Tetragonal Ba4PbSn5O15 from first principles

This crystal was derived from Ba4PbTi5O15 (P4/mmm) by replacing Ti by Sn.

Method
We optimised the atoms and lattice with plane-wave PBE in Quantum ESPRESSO, keeping the symmetry. For comparison we relaxed it with the machine-learned potential MACE-MPA-0.

Computing times, on virtual CPUs of a shared server
Method | k-points | One run
PBE (Quantum ESPRESSO) | 6×6×1 | 7.6 min on 8 CPUs
MACE-MPA-0 | n/a | 1 s on 1 CPU
One run is the wall time to compute the 25-atom cell from scratch, at fixed geometry with those k-points, plus any analysis of its bands, orbitals and charges, which differs between methods.

Spin-orbit coupling is left out of the properties listed below, though the crystal holds Pb.

Structure
{"space_group": "P4/mmm (No. 123)", "abc_angstrom": [4.162, 4.162, 20.798], "angles": [90, 90, 90], "sites": [["O", "4i", 0, 0.5, 0.0984], ["O", "4i", 0, 0.5, 0.2991], ["O", "2e", 0, 0.5, 0.5], ["O", "1c", 0.5, 0.5, 0], ["O", "2h", 0.5, 0.5, 0.1988], ["O", "2h", 0.5, 0.5, 0.3996], ["Sn", "2h", 0.5, 0.5, 0.0984], ["Sn", "2h", 0.5, 0.5, 0.2992], ["Sn", "1d", 0.5, 0.5, 0.5], ["Ba", "2g", 0, 0, 0.1985], ["Ba", "2g", 0, 0, 0.3995], ["Pb", "1a", 0, 0, 0]]}

Sn has 6 O at 2.05 to 2.09 Å.

Properties
Method | Band gap (eV) | Formation energy (eV/atom) | Volume per atom (Å³) | Bulk modulus (GPa)
PBE | 0.53 | −1.965 | 14.41 | n/a
MACE-MPA-0 | n/a | −2.164 | 14.52 | 135

In PBE the gap is indirect; the valence edge is mainly O p; the conduction edge is mainly Sn s and O s. Local-orbital WC in the program SIESTA disagrees on the band gap, giving 0.26 eV.

Stability
At 0 K, MACE-MPA-0 finds it unstable, with imaginary vibration at the zone centre (down to 94i cm⁻¹).